Computed properties of Al6PAs3Sb2 (Pmm2)

Al6PAs3Sb2 was built from In6PAs3Sb2 (Pmm2; itself made from InAs by substitution) by replacing In by Al.

Structure relaxed by LDA in the program VASP. Also run on that structure: the hybrid HSE06 (VASP). Relaxed separately: the machine-learned potential PET-MAD-S 1.6+D3(BJ).

Computing times, on virtual CPUs of a shared server
Method | k-points | One run
LDA (VASP) | 6×6×2 | 1.7 min on 1 CPU
r2SCAN (VASP) | 6×6×2 | 6.4 min on 1 CPU
HSE06 (VASP) | 3×3×1 | 1.8 min on 1 CPU
PET-MAD-S 1.6+D3(BJ) | n/a | under 1 s on 1 CPU
One run is the wall time to compute the 12-atom cell from scratch, at fixed geometry with those k-points, plus any analysis of its bands, orbitals and charges, which differs between methods.

The formation energy's elemental references include orthorhombic P.

The crystal is orthorhombic (Pmm2). Its primitive cell in JSON:
{"lattice_angstrom": [[0.0, -4.0892, 0.0], [-4.0892, 0.0, 0.0], [0.0, 0.0, -17.2427]], "species": ["P", "As", "As", "As", "Al", "Al", "Al", "Al", "Al", "Al", "Sb", "Sb"], "fractional": [[0.5, 0.5, 0.162], [0.0, 0.0, 0.0089], [0.5, 0.5, 0.8495], [0.0, 0.0, 0.3151], [0.0, 0.5, 0.9293], [0.5, 0.0, 0.7694], [0.0, 0.5, 0.5823], [0.5, 0.0, 0.3951], [0.0, 0.5, 0.2356], [0.5, 0.0, 0.0883], [0.0, 0.0, 0.6757], [0.5, 0.5, 0.4888]]}

Band gap (eV): LDA gives 0.76, HSE06 gives 1.52
Formation energy (eV/atom): LDA gives −0.344, PET-MAD-S 1.6+D3(BJ) gives −0.460
Volume per atom (Å³): LDA gives 24.03, PET-MAD-S 1.6+D3(BJ) gives 24.19
Bulk modulus (GPa): LDA gives 70, PET-MAD-S 1.6+D3(BJ) gives 65

In LDA the gap is direct; the valence edge is mainly Sb p.

At 0 K, LDA finds no imaginary vibration at the zone centre.